Crystal record: In3Ga5Sb8 (Pm)

The starting structure is that of GaSb (F-43m), with 3/8 of the Ga replaced by In in one ordered arrangement.

The DFT code relaxed the cell in PBE, with the DFT code's soft PAW datasets, plane waves to 420 eV, Gaussian smearing of 0.02 eV. A copy was also relaxed with the machine-learned potential PET-OMAD-S.

Computing times, on virtual CPUs of a shared Intel Xeon (Granite Rapids) server
Method | k-points | One run
PBE | 4×6×2 | 3.1 min on 4 CPUs
r2SCAN+D4 | 4×6×2 | 4.2 min on 2 CPUs
PET-OMAD-S | n/a | under 1 s on 1 CPU
One run is the wall time to compute the 16-atom cell from scratch, at fixed geometry with those k-points, plus any analysis of its bands, orbitals and charges, which differs between methods.

The crystal is monoclinic (Pm). Its primitive cell in extended XYZ format, in Å:
16
Lattice="-1.3699 0 -7.6981 0 4.5094 0 14.9537 0 0.0102" pbc="T T T"
Ga 6.796 0 -3.848
Ga -0.682 2.255 -3.849
Ga 2.745 0 -5.756
Ga 7.477 2.255 0.004
Ga 10.834 0 -1.94
In 13.583 0 -7.669
In 3.45 2.255 -1.93
In 10.14 2.255 -5.736
Sb 0.657 2.255 -1.537
Sb 4.154 0 -3.466
Sb 7.354 2.255 -5.264
Sb 10.778 0 -7.299
Sb 0.057 0 -5.203
Sb 3.438 2.255 -7.129
Sb 8.133 0 -1.447
Sb 11.595 2.255 -3.287

In has 4 Sb at 2.82 to 2.86 Å; Ga has 4 Sb at 2.67 to 2.76 Å.

Property | PBE | PET-OMAD-S
Formation energy (eV/atom) | −0.128 | −0.089
Volume per atom (Å³) | 32.44 | 30.78
Bulk modulus (GPa) | n/a | 44

It has no band gap in PBE.

At 0 K, PET-OMAD-S finds no imaginary vibration in a supercell of 32 atoms.